Relaxed structures: VRu

In VRu, every V atom was replaced by Ti, Ga or Hf. Each began in the structure of VRu, and the atoms and the lattice relaxed within its symmetry.

VRu (Pm-3m), relaxed in PBE+SOC (VASP):
{"group": "Pm-3m", "cell": {"a": 3.003}, "sites": [["Ru", "1a", 0, 0, 0], ["V", "1b", 0.5, 0.5, 0.5]]}

GaRu (Pm-3m), relaxed in PBE+SOC (VASP):
{"group": "Pm-3m", "cell": {"a": 3.029}, "sites": [["Ga", "1b", 0.5, 0.5, 0.5], ["Ru", "1a", 0, 0, 0]]}

TiRu (Pm-3m), held on the lattice of VRu, relaxed in PBE+SOC (VASP):
{"group": "Pm-3m", "cell": {"a": 3.003}, "sites": [["Ru", "1a", 0, 0, 0], ["Ti", "1b", 0.5, 0.5, 0.5]]}

TiRu (Pm-3m), held on the lattice of VRu, relaxed in r2SCAN (our DFT code):
{"group": "Pm-3m", "cell": {"a": 2.986}, "sites": [["Ru", "1a", 0, 0, 0], ["Ti", "1b", 0.5, 0.5, 0.5]]}

TiRu (Pm-3m), held on the lattice of VRu, relaxed in optB88-vdW (CP2K):
{"group": "Pm-3m", "cell": {"a": 3.002}, "sites": [["Ru", "1a", 0, 0, 0], ["Ti", "1b", 0.5, 0.5, 0.5]]}
